Relaxed structures: GeCu2O4

In GeCu2O4, one Cu atom in 8 was replaced by V, Pd or W. All runs used one cell of 28 atoms, in which the atoms and the lattice relaxed.

GeCu2O4 (Fddd), spin-polarized, relaxed in r2SCAN:
{"group": "Fddd", "origin": 2, "cell": {"a": 7.879, "b": 7.879, "c": 9.773}, "sites": [["Cu", "16d", 0, 0, 0.5], ["Ge", "8a", 0.125, 0.125, 0.125], ["O", "32h", 0.0055, 0.0055, 0.7715]]}

V substituting for Cu in GeCu2O4 (Fddd), 1 in 8, spin-polarized, relaxed in r2SCAN:
28
Lattice="-2.8156 -2.7187 -4.571 -2.8395 -2.9112 4.6906 -5.6636 5.6386 -0.0926" pbc="T T T"
Cu -5.659 1.488 -3.473
O -4.304 0.057 -3.304
O -7.044 0.093 -3.226
Ge -2.854 0.022 -2.297
Ge -8.459 0.036 -2.181
O -2.826 -1.453 -1.314
Cu -7.073 2.847 -1.194
Cu -4.237 2.822 -1.198
Cu -4.246 -2.767 -1.097
O -5.652 -4.133 -0.961
O -5.662 -1.426 -0.996
O -8.49 1.457 -1.04
O -5.657 1.507 -0.981
Ge -5.629 0.032 0.002
O -1.439 -0.038 0.931
O -9.893 -0.008 0.956
O -7.097 0.017 1.021
O -4.179 -0.003 1.009
Cu -2.834 1.387 1.138
Cu -2.824 -1.434 1.178
V -8.493 1.391 1.151
O -7.093 2.79 1.347
O -4.225 -2.873 1.375
O -8.496 1.325 3.343
O -5.66 -1.43 3.391
O -5.67 1.276 3.356
Cu -4.253 -0.069 3.483
Ge -2.864 -2.893 4.576

V substituting for Cu in GeCu2O4 (Fddd), 1 in 8, spin-polarized, relaxed in PBEsol:
28
Lattice="-2.8229 -2.6808 -4.5008 -2.8564 -2.9707 4.684 -5.6678 5.6401 -0.1452" pbc="T T T"
Cu -5.661 1.55 -3.424
O -4.327 0.085 -3.283
O -7.053 0.13 -3.173
Ge -2.872 0.018 -2.269
Ge -8.471 0.018 -2.12
O -2.838 -1.465 -1.286
Cu -4.246 2.83 -1.181
Cu -7.085 2.852 -1.206
Cu -4.256 -2.766 -1.087
O -5.69 -1.439 -0.969
O -5.664 1.529 -0.982
O -5.67 -4.118 -0.936
O -8.512 1.453 -0.942
Ge -5.63 0.046 0.001
O -1.449 -0.067 0.906
O -9.91 -0.004 0.944
O -4.175 -0.021 1.016
O -7.154 0.052 1.003
V -8.513 1.367 1.136
Cu -2.84 1.372 1.117
Cu -2.841 -1.486 1.156
O -7.116 2.737 1.327
O -4.204 -2.959 1.414
O -8.514 1.28 3.213
O -5.668 -1.468 3.385
O -5.688 1.211 3.353
Cu -4.268 -0.113 3.459
Ge -2.887 -2.925 4.536

Pd substituting for Cu in GeCu2O4 (Fddd), 1 in 8, spin-polarized, relaxed in r2SCAN:
28
Lattice="-2.7821 -2.8435 -5.15 -2.7841 -2.7207 5.0843 -5.5596 5.5576 0.0678" pbc="T T T"
Cu -5.559 1.318 -3.822
O -6.874 -0.07 -3.573
O -4.24 -0.058 -3.547
Ge -8.318 -0.03 -2.555
Ge -2.805 -0.014 -2.514
O -8.325 1.461 -1.63
O -2.785 -1.469 -1.509
Cu -4.16 -2.815 -1.313
Cu -6.952 2.761 -1.245
O -5.566 -4.121 -1.083
O -5.549 -1.493 -1.028
O -5.559 1.433 -1.048
O -5.578 4.061 -0.859
Ge -5.539 -0.022 -0.043
Ge -0.026 -0.006 -0.002
O -6.986 -0.053 0.974
O -9.699 -0.046 1.008
O -4.104 0.023 0.99
O -1.47 0.035 1.016
Cu -2.785 -1.353 1.265
Pd -8.344 1.401 1.298
Cu -2.781 1.404 1.297
O -4.142 -2.703 1.554
O -6.988 2.847 1.587
O -5.579 -1.264 3.555
O -5.562 1.365 3.61
Cu -4.173 0.044 3.839
Cu -6.968 0.059 3.84

Pd substituting for Cu in GeCu2O4 (Fddd), 1 in 8, spin-polarized, relaxed in PBEsol:
28
Lattice="-2.7777 -2.8369 -5.2155 -2.7837 -2.7234 5.1561 -5.555 5.5539 0.0658" pbc="T T T"
Cu -5.553 1.332 -3.868
O -6.846 -0.064 -3.594
O -4.257 -0.056 -3.574
Ge -8.309 -0.029 -2.581
Ge -2.802 -0.015 -2.548
O -8.318 1.479 -1.656
O -2.782 -1.486 -1.543
Cu -4.156 -2.812 -1.32
Cu -6.945 2.76 -1.261
O -5.561 -4.1 -1.08
O -5.544 -1.512 -1.011
O -5.554 1.452 -1.046
O -5.573 4.042 -0.867
Ge -5.534 -0.018 -0.04
Ge -0.026 -0.004 -0.007
O -9.68 -0.04 1.014
O -6.996 -0.046 0.977
O -4.078 0.023 0.986
O -1.49 0.031 1.006
Cu -2.783 -1.365 1.28
Pd -8.337 1.399 1.317
Cu -2.779 1.402 1.314
O -4.123 -2.711 1.591
O -6.995 2.837 1.62
O -5.575 -1.244 3.579
O -5.558 1.343 3.648
Cu -4.171 0.04 3.892
Cu -6.964 0.056 3.888

W substituting for Cu in GeCu2O4 (Fddd), 1 in 8, spin-polarized, relaxed in r2SCAN:
28
Lattice="-2.8577 -2.5264 -4.5452 -2.7519 -2.9765 4.7421 -5.9431 5.8336 -0.3251" pbc="T T T"
O -4.337 0.212 -3.381
O -7.159 0.446 -3.249
Cu -5.604 1.801 -3.177
Ge -2.956 0.134 -2.315
Ge -8.565 0.222 -2.219
Cu -4.302 -2.688 -1.417
O -2.883 -1.384 -1.419
Cu -7.317 3.097 -1.372
O -5.768 -1.21 -1.098
O -8.662 1.674 -1.053
O -5.72 -3.918 -0.99
O -5.808 1.745 -0.999
Cu -4.389 3.049 -1.001
Ge -5.735 0.226 -0.103
O -10.205 0.361 0.66
Cu -3.088 -1.441 0.759
O -1.532 -0.085 0.831
O -7.298 0.266 0.862
O -4.354 0.149 0.963
W -8.693 1.609 1
Cu -2.917 1.443 1.064
O -7.181 2.857 1.339
O -4.145 -2.882 1.462
O -8.724 1.544 3.052
O -5.722 1.302 3.314
O -5.675 -1.406 3.422
Cu -4.293 -0.045 3.435
Ge -2.878 -2.838 4.543

W substituting for Cu in GeCu2O4 (Fddd), 1 in 8, spin-polarized, relaxed in PBEsol:
28
Lattice="-2.8238 -2.4874 -4.5254 -2.7417 -2.9642 4.7543 -6.0047 5.8917 -0.3229" pbc="T T T"
O -4.33 0.288 -3.373
O -7.162 0.573 -3.236
Cu -5.548 1.864 -2.998
Ge -2.929 0.177 -2.316
Ge -8.556 0.3 -2.184
Cu -4.3 -2.66 -1.538
O -2.86 -1.389 -1.459
Cu -7.351 3.171 -1.357
O -5.786 -1.133 -1.126
O -5.691 -3.836 -0.953
O -8.664 1.755 -1.003
O -5.839 1.839 -0.932
Cu -4.398 3.109 -0.852
Ge -5.769 0.272 -0.074
Cu -3.15 -1.414 0.608
O -10.199 0.461 0.671
O -1.536 -0.124 0.845
O -7.35 0.319 0.897
O -4.368 0.161 0.983
W -8.722 1.688 1.021
Cu -2.937 1.468 1.067
O -7.246 2.915 1.37
O -4.09 -2.834 1.467
O -8.781 1.621 3.044
O -5.749 1.321 3.317
Cu -4.308 -0.014 3.445
O -5.654 -1.381 3.49
Ge -2.884 -2.814 4.548
